Crystal record: Ti4Cr4CN7 (Amm2)

This crystal was derived from Ti4V4CN7 (Amm2; itself made from TiN by substitution) by replacing V by Cr.

The geometry is from PBEsol (GPAW, 850 eV cutoff) under symmetry constraints. Single-point runs followed with BLYP (VASP). Values from the machine-learned potential MACE-MPA-0 follow a separate relaxation.

Computing times, on virtual CPUs of a shared server
Method | k-points | One run
PBEsol (GPAW) | 7×5×5 | 7.6 min on 8 CPUs
BLYP (VASP) | 7×5×5 | not given
MACE-MPA-0 | n/a | 1.5 s on 1 CPU
One run is the wall time to compute the 16-atom cell from scratch, at fixed geometry with those k-points, plus any analysis of its bands, orbitals and charges, which differs between methods.

In a related crystal, the spin moment per atom still moved on a denser k-mesh. The formation energy's elemental references include diamond-cubic C. The spins were started parallel, and another order may lie lower.

Formation energy (eV/atom): MACE-MPA-0 gives −1.003
Spin moment per atom (μB): PBEsol gives 0.56, BLYP gives 0.57
Volume per atom (Å³): PBEsol gives 8.99, MACE-MPA-0 gives 8.88
Bulk modulus (GPa): MACE-MPA-0 gives 177

It has no band gap in PBEsol, and the states at the Fermi level are mainly Cr d and Ti d.

At 0 K, MACE-MPA-0 finds no imaginary vibration in a supercell of 32 atoms.

{"space_group": "Amm2 (No. 38)", "abc_angstrom": [4.166, 8.314, 8.309], "angles": [90, 90, 90], "sites": [["C", "2a", 0, 0, 0.2503], ["N", "4e", 0.5, 0.2538, 0.2516], ["N", "2b", 0.5, 0, 0.9984], ["N", "4d", 0, 0.2465, 0.4983], ["N", "2b", 0.5, 0, 0.5082], ["N", "2a", 0, 0, 0.7454], ["Ti", "2a", 0, 0, 0.0028], ["Ti", "4d", 0, 0.2545, 0.2483], ["Ti", "2b", 0.5, 0, 0.2546], ["Cr", "4e", 0.5, 0.2485, 0.002], ["Cr", "2a", 0, 0, 0.4891], ["Cr", "2b", 0.5, 0, 0.751]]}